Rh2LiAuPb8 (P422)

This crystal was derived from RhAuPb4 (I422; itself made from RhPb2 by substitution) by replacing 50% of the Au by Li in an ordered pattern.

How was it computed?
We optimised the atoms and lattice with plane-wave PBEsol in Quantum ESPRESSO, keeping the symmetry. For comparison we relaxed it with the machine-learned potential PET-OMAD-S.

Computing times, on virtual CPUs of a shared server
Method | k-points | One run
PBEsol (Quantum ESPRESSO) | 6×5×5 | 3 min on 8 CPUs
r2SCAN (VASP) | 6×5×5 | not given
PET-OMAD-S | n/a | under 1 s on 1 CPU
One run is the wall time to compute the 12-atom cell from scratch, at fixed geometry with those k-points, plus any analysis of its bands, orbitals and charges, which differs between methods.

The density of states is a broadened average over interpolated bands, and can be 20% or more from the value at the Fermi level itself. The k-mesh alone can make changes of about 3% in the density of states, so its trend here is hardly resolved.

Where are the atoms?
data_Rh2LiAuPb8
_symmetry_space_group_name_H-M 'P422'
_symmetry_Int_Tables_number 89
_cell_length_a 6.883
_cell_length_b 6.883
_cell_length_c 5.746
_cell_angle_alpha 90
_cell_angle_beta 90
_cell_angle_gamma 90
loop_
_atom_site_label
_atom_site_fract_x
_atom_site_fract_y
_atom_site_fract_z
Rh1 0 0 0.5
Rh2 0.5 0.5 0
Li1 0 0 0
Au1 0.5 0.5 0.5
Pb1 0.3342 0.1596 0.2478

What does the calculation predict?
Property | PBEsol | PET-OMAD-S
Formation energy (eV/atom) | −0.096 | −0.091
Volume per atom (Å³) | 22.69 | 22.88
Bulk modulus (GPa) | n/a | 66
Density of states within 0.4 eV of E_F (states/eV per atom) | 0.50 | n/a

It has no band gap in PBEsol, and the states at the Fermi level are mainly Pb p and Rh d.

What is known of its stability?
At 0 K, PET-OMAD-S finds no imaginary vibration at the zone centre.